Crystal record: TlHClBr (Cm)

The starting structure is a calculated one from the Alexandria database (agm005209993).

How was it computed?
We optimised the atoms and lattice with plane-wave PBEsol in our DFT code, keeping the symmetry. We then ran the hybrid HSE06 (our DFT code) on the result. For comparison we relaxed it with the machine-learned potential PET-OMAD-S.

Computing times, on virtual CPUs of a shared AMD EPYC server
Method | k-points | One run
PBEsol (our DFT code) | 7×7×5 | 35 s on 1 CPU
r2SCAN (GPAW) | 7×7×5 | not given
HLE17 (VASP) | 7×7×5 | not given
HISS (our DFT code) | 4×4×3 | 42 s on 1 CPU
HSE06 (our DFT code) | 4×4×3 | 34 s on 1 CPU
PET-OMAD-S | n/a | under 1 s on 1 CPU
One run is the wall time to compute the 4-atom cell from scratch, at fixed geometry with those k-points, plus any analysis of its bands, orbitals and charges, which differs between methods. Semilocal runs correct the energies, forces and stresses of HISS (our DFT code) and HSE06 (our DFT code) for a coarse k-mesh, and a single run's time leaves them out.

The relaxed crystal lies within 0.1 Å of the higher symmetry R3m. In a test of crystals so near a higher symmetry, about one in twenty had stopped over 1 meV per atom short of its minimum. Spin-orbit coupling is left out of the properties listed below, though the crystal holds Tl. The formation energy's elemental references include the Br2 molecule. The HSE06 k-mesh is coarse, which can put its gap about 0.05 eV off.

What does the calculation predict?
Property | Method and value
Band gap (eV) | PBEsol gives 3.35, HSE06 gives 4.22
Formation energy (eV/atom) | PBEsol gives −0.704, PET-OMAD-S gives −0.696
Volume per atom (Å³) | PBEsol gives 34.59, PET-OMAD-S gives 33.97
Bulk modulus (GPa) | PBEsol gives 11
Harmonic-mean electron mass (m_e) | PBEsol gives 0.647, HSE06 gives 0.614
Shear modulus (GPa) | PBEsol gives 1

In PBEsol the gap is indirect; the valence edge is mainly Br p and Tl s; the conduction edge is mainly Tl p.

What is known of its stability?
At 0 K, PBEsol finds no imaginary vibration at the zone centre, though PET-OMAD-S finds almost no stiffness against one strain.

Where are the atoms?
data_TlHClBr
_symmetry_space_group_name_H-M 'Cm'
_symmetry_Int_Tables_number 8
_cell_length_a 8.672
_cell_length_b 5.014
_cell_length_c 6.996
_cell_angle_alpha 90
_cell_angle_beta 114.52
_cell_angle_gamma 90
loop_
_atom_site_label
_atom_site_fract_x
_atom_site_fract_y
_atom_site_fract_z
H1 0.5057 0 0.4967
Cl1 0.4323 0 0.275
Br1 0.6055 0 0.798
Tl1 0.012 0 0.0158

Tl has 3 Br at 3.21 and 3 Cl at 3.33 Å.